Relaxed structures: BaPdSb2

One point defect at a time was put into BaPdSb2: Pd vacancy; Ba vacancy; B interstitial. The perfect cell has 32 atoms. Its lattice was held, and the atoms relaxed.

BaPdSb2 (P21/m), relaxed in r2SCAN (our DFT code):
{"group": "P2_1/m", "cell": {"a": 4.947, "b": 4.94, "c": 9.644, "beta": 104.86}, "sites": [["Ba", "2e", 0.1068, 0.75, 0.2139], ["Pd", "2e", 0.3128, 0.75, 0.6257], ["Sb", "2e", 0.2506, 0.25, 0.5011], ["Sb", "2e", 0.4578, 0.75, 0.9139]]}

BaPdSb2 (P21/m), relaxed in PBEsol (our DFT code):
{"group": "P2_1/m", "cell": {"a": 4.861, "b": 4.889, "c": 9.539, "beta": 104.76}, "sites": [["Ba", "2e", 0.1075, 0.75, 0.2146], ["Pd", "2e", 0.3142, 0.75, 0.6281], ["Sb", "2e", 0.2505, 0.25, 0.501], ["Sb", "2e", 0.4561, 0.75, 0.9143]]}

BaPdSb2 (P21/m), relaxed in optB88-vdW (CP2K):
{"group": "P2_1/m", "cell": {"a": 5.017, "b": 5.059, "c": 9.785, "beta": 104.85}, "sites": [["Ba", "2e", 0.1072, 0.75, 0.2139], ["Pd", "2e", 0.3125, 0.75, 0.625], ["Sb", "2e", 0.2511, 0.25, 0.5021], ["Sb", "2e", 0.4551, 0.75, 0.9126]]}

A neutral Pd vacancy in BaPdSb2 (P21/m), 32-atom cell, relaxed in r2SCAN (our DFT code):
31
Lattice="0 0 9.881 2.4736 9.3214 -4.9405 -9.8945 0 4.9405" pbc="T T T"
Pd -0.051 5.816 -1.235
Sb -0.05 8.507 -1.235
Sb -2.458 0.796 1.242
Pd -2.502 3.498 1.234
Sb -0.001 4.658 1.235
Sb -4.946 4.726 1.261
Ba -7.415 7.319 1.256
Ba -2.482 7.319 1.257
Ba -4.959 1.98 3.705
Ba 0.01 1.99 3.705
Sb -7.48 4.663 3.705
Sb -2.418 4.664 3.705
Pd 0.047 5.818 3.705
Sb -4.944 8.518 3.705
Sb 0.022 8.506 3.705
Sb -4.946 4.726 6.149
Sb -7.424 0.806 6.208
Sb -2.458 0.796 6.169
Pd -7.393 3.508 6.182
Pd -2.502 3.498 6.177
Sb -0.001 4.658 6.176
Ba -7.415 7.319 6.155
Ba -2.482 7.319 6.154
Ba -4.943 1.971 8.646
Ba 0.001 1.983 8.646
Sb -7.371 4.637 8.646
Sb -2.522 4.629 8.646
Pd -4.945 5.823 8.646
Sb -4.945 8.523 8.646
Sb -7.424 0.806 11.084
Pd -7.393 3.508 11.11

A neutral Pd vacancy in BaPdSb2 (P21/m), 32-atom cell, relaxed in PBEsol (our DFT code):
31
Lattice="0 0 9.7787 2.4304 9.2247 -4.8893 -9.7214 0 4.8893" pbc="T T T"
Pd -0.019 5.773 -1.222
Sb -0.037 8.42 -1.222
Sb -2.418 0.795 1.229
Pd -2.461 3.447 1.232
Sb 0.002 4.606 1.224
Ba -7.298 7.244 1.225
Ba -2.425 7.241 1.225
Sb -4.864 4.691 1.27
Ba -4.875 1.945 3.667
Ba 0.004 1.98 3.667
Sb -7.286 4.633 3.667
Sb -2.437 4.647 3.667
Pd 0.021 5.782 3.667
Sb -4.857 8.338 3.667
Sb 0.015 8.429 3.667
Sb -2.418 0.795 6.105
Pd -7.262 3.441 6.113
Pd -2.461 3.447 6.102
Sb 0.002 4.606 6.11
Sb -4.864 4.691 6.064
Ba -7.298 7.244 6.109
Ba -2.425 7.241 6.109
Sb -7.293 0.78 6.165
Ba -4.86 1.967 8.556
Ba 0.012 1.978 8.556
Sb -7.258 4.593 8.556
Sb -2.461 4.584 8.556
Pd -4.858 5.793 8.556
Sb -4.862 8.444 8.556
Sb -7.293 0.78 10.947
Pd -7.262 3.441 11

A neutral Pd vacancy in BaPdSb2 (P21/m), 32-atom cell, relaxed in optB88-vdW (CP2K):
31
Lattice="0 0 10.1177 2.5084 9.4579 -5.0589 -10.0336 0 5.0589" pbc="T T T"
Pd -0.014 5.883 -1.265
Sb -0.039 8.614 -1.265
Sb -2.494 0.829 1.272
Pd -2.544 3.562 1.274
Sb 0.002 4.729 1.267
Sb -5.021 4.821 1.318
Ba -7.531 7.433 1.27
Ba -2.505 7.431 1.27
Ba -5.032 1.99 3.794
Ba -0.002 2.029 3.794
Sb -7.522 4.73 3.794
Sb -2.513 4.75 3.794
Pd 0.017 5.894 3.794
Sb -5.015 8.542 3.794
Sb 0.013 8.624 3.794
Sb -2.494 0.829 6.317
Pd -7.492 3.554 6.331
Pd -2.544 3.562 6.314
Sb 0.002 4.729 6.322
Sb -5.021 4.821 6.27
Ba -7.531 7.433 6.318
Ba -2.505 7.431 6.319
Sb -7.528 0.813 6.388
Ba -5.016 2.021 8.853
Ba 0.019 2.023 8.853
Sb -7.489 4.704 8.853
Sb -2.539 4.69 8.853
Pd -5.011 5.906 8.853
Sb -5.017 8.641 8.853
Sb -7.528 0.813 11.318
Pd -7.492 3.554 11.375

A neutral Ba vacancy in BaPdSb2 (P21/m), 32-atom cell, relaxed in r2SCAN (our DFT code):
31
Lattice="0 0 9.881 2.4736 9.3214 -4.9405 -9.8945 0 4.9405" pbc="T T T"
Pd 0.052 5.829 -1.235
Sb 0.041 8.516 -1.235
Pd -2.459 3.484 1.214
Sb -0.006 4.688 1.237
Ba -7.412 7.326 1.245
Ba -2.483 7.359 1.221
Sb -2.549 0.805 1.257
Sb -4.941 4.636 1.258
Ba -0.02 1.988 3.705
Sb -7.357 4.564 3.705
Sb -2.532 4.576 3.705
Pd -0.049 5.839 3.705
Pd -4.946 5.859 3.705
Sb -4.987 8.547 3.705
Sb 0.043 8.527 3.705
Sb -7.343 0.821 6.153
Sb -2.549 0.805 6.154
Pd -7.436 3.494 6.199
Pd -2.459 3.484 6.197
Sb -4.941 4.636 6.153
Sb -0.006 4.688 6.174
Ba -7.412 7.326 6.166
Ba -2.483 7.359 6.19
Ba -4.944 1.996 8.646
Ba 0.012 1.984 8.646
Sb -7.429 4.663 8.646
Sb -2.467 4.66 8.646
Pd -4.947 5.845 8.646
Sb -4.996 8.527 8.646
Sb -7.343 0.821 11.139
Pd -7.436 3.494 11.093

A neutral Ba vacancy in BaPdSb2 (P21/m), 32-atom cell, relaxed in PBEsol (our DFT code):
31
Lattice="0 0 9.7787 2.4304 9.2247 -4.8893 -9.7214 0 4.8893" pbc="T T T"
Pd 0.048 5.79 -1.222
Sb 0.049 8.431 -1.222
Sb -2.53 0.793 1.244
Pd -2.413 3.426 1.198
Sb -4.856 4.59 1.242
Sb -0.004 4.642 1.225
Ba -7.283 7.243 1.235
Ba -2.441 7.262 1.219
Ba -0.017 1.978 3.667
Sb -7.234 4.516 3.667
Sb -2.481 4.526 3.667
Pd -4.859 5.822 3.667
Pd -0.046 5.803 3.667
Sb 0.054 8.447 3.667
Sb -4.912 8.468 3.667
Sb -7.184 0.806 6.086
Sb -2.53 0.793 6.09
Pd -7.309 3.434 6.138
Pd -2.413 3.426 6.136
Sb -4.856 4.59 6.092
Sb -0.004 4.642 6.109
Ba -7.283 7.243 6.099
Ba -2.441 7.262 6.115
Ba -4.857 1.99 8.556
Ba 0.011 1.974 8.556
Sb -7.298 4.62 8.556
Sb -2.423 4.613 8.556
Pd -4.857 5.805 8.556
Sb -4.933 8.441 8.556
Sb -7.184 0.806 11.026
Pd -7.309 3.434 10.975

A neutral Ba vacancy in BaPdSb2 (P21/m), 32-atom cell, relaxed in optB88-vdW (CP2K):
31
Lattice="0 0 10.1177 2.5084 9.4579 -5.0589 -10.0336 0 5.0589" pbc="T T T"
Pd 0.085 5.911 -1.265
Sb 0.039 8.631 -1.265
Pd -2.483 3.54 1.227
Sb -2.596 0.829 1.281
Sb -5.01 4.706 1.28
Sb -0.006 4.777 1.266
Ba -7.514 7.431 1.283
Ba -2.522 7.467 1.255
Ba -0.017 2.018 3.794
Sb -7.451 4.593 3.794
Sb -2.574 4.601 3.794
Pd -5.012 5.933 3.794
Pd -0.082 5.921 3.794
Sb 0.06 8.64 3.794
Sb -5.07 8.66 3.794
Sb -7.433 0.845 6.304
Sb -2.596 0.829 6.308
Sb -5.01 4.706 6.308
Sb -0.006 4.777 6.322
Ba -7.514 7.431 6.305
Ba -2.522 7.467 6.333
Pd -2.483 3.54 6.362
Pd -7.551 3.552 6.362
Ba -5.013 2.033 8.853
Ba 0.011 2.014 8.853
Sb -7.543 4.742 8.853
Sb -2.493 4.739 8.853
Pd -5.017 5.926 8.853
Sb -5.077 8.641 8.853
Pd -7.551 3.552 11.344
Sb -7.433 0.845 11.402

A neutral B interstitial in BaPdSb2 (P21/m), 32-atom cell, relaxed in r2SCAN (our DFT code):
33
Lattice="0 0 9.881 2.4736 9.3214 -4.9405 -9.8945 0 4.9405" pbc="T T T"
Pd 0.059 5.876 -1.303
Sb 0.043 8.583 -1.34
Sb -3.327 1.254 1.222
Pd -2.301 3.662 1.222
Sb -4.801 4.661 1.222
Sb 0.102 4.776 1.222
Ba -7.409 7.27 1.222
Ba -2.34 7.341 1.222
Sb -4.873 8.46 3.564
Ba -0.042 2.002 3.693
Sb -7.415 4.614 3.655
Sb -2.418 4.683 3.739
Pd -4.939 5.788 3.656
Pd 0.059 5.876 3.747
Sb 0.043 8.583 3.783
Ba -4.995 1.971 4.132
Sb -2.384 0.717 6.162
Sb -7.7 0.821 6.162
Pd -2.419 3.488 6.162
Pd -7.406 3.557 6.162
Sb 0.129 4.581 6.162
Sb -4.902 4.758 6.162
Ba -7.374 7.315 6.162
Ba -2.448 7.33 6.162
Ba -4.995 1.971 8.192
Ba -0.042 2.002 8.631
Sb -2.418 4.683 8.585
Sb -7.415 4.614 8.669
Pd -4.939 5.788 8.668
Sb -4.873 8.46 8.76
Sb -7.418 0.625 11.103
B -5.478 1.748 11.103
Pd -7.043 3.261 11.103

A neutral B interstitial in BaPdSb2 (P21/m), 32-atom cell, relaxed in PBEsol (our DFT code):
33
Lattice="0 0 9.7787 2.4304 9.2247 -4.8893 -9.7214 0 4.8893" pbc="T T T"
Sb 0.057 8.515 -1.362
Pd 0.055 5.855 -1.294
Sb -3.256 1.2 1.209
Pd -2.229 3.58 1.209
Sb -4.735 4.53 1.209
Sb 0.115 4.751 1.209
Ba -7.259 7.175 1.209
Ba -2.299 7.252 1.209
Sb -4.75 8.374 3.535
Sb -7.285 4.571 3.625
Pd -4.848 5.739 3.608
Ba -0.037 1.992 3.654
Sb -2.368 4.627 3.694
Pd 0.055 5.855 3.712
Sb 0.057 8.515 3.78
Ba -4.908 1.951 4.085
Sb -2.346 0.698 6.098
Sb -7.589 0.812 6.098
Pd -2.373 3.416 6.098
Pd -7.267 3.486 6.098
Sb 0.108 4.549 6.098
Sb -4.81 4.703 6.098
Ba -7.23 7.241 6.098
Ba -2.412 7.239 6.098
Ba -4.908 1.951 8.111
Ba -0.037 1.992 8.543
Sb -2.368 4.627 8.502
Sb -7.285 4.571 8.572
Pd -4.848 5.739 8.589
Sb -4.75 8.374 8.662
Sb -7.323 0.619 10.988
B -5.397 1.807 10.988
Pd -7.049 3.242 10.988

A neutral B interstitial in BaPdSb2 (P21/m), 32-atom cell, relaxed in optB88-vdW (CP2K):
33
Lattice="0 0 10.1177 2.5084 9.4579 -5.0589 -10.0336 0 5.0589" pbc="T T T"
Sb 0.084 8.709 -1.41
Pd 0.062 5.971 -1.342
Sb -3.449 1.286 1.251
Pd -2.328 3.711 1.251
Sb -4.862 4.783 1.251
Sb 0.104 4.858 1.251
Ba -7.497 7.378 1.251
Ba -2.333 7.448 1.251
Sb -4.895 8.589 3.617
Sb -7.515 4.665 3.731
Pd -5.012 5.882 3.747
Ba -0.05 2.032 3.79
Sb -2.45 4.736 3.832
Pd 0.062 5.971 3.843
Sb 0.084 8.709 3.912
Ba -5.073 2.007 4.227
Sb -2.438 0.71 6.31
Sb -7.855 0.878 6.31
Pd -2.447 3.523 6.31
Pd -7.489 3.633 6.31
Sb 0.135 4.649 6.31
Sb -4.956 4.849 6.31
Ba -7.484 7.402 6.31
Ba -2.472 7.434 6.31
Ba -5.073 2.007 8.392
Ba -0.05 2.032 8.83
Sb -2.45 4.736 8.788
Sb -7.515 4.665 8.888
Pd -5.012 5.882 8.872
Sb -4.895 8.589 9.002
Sb -7.601 0.589 11.369
B -5.634 1.739 11.369
Pd -7.114 3.285 11.369
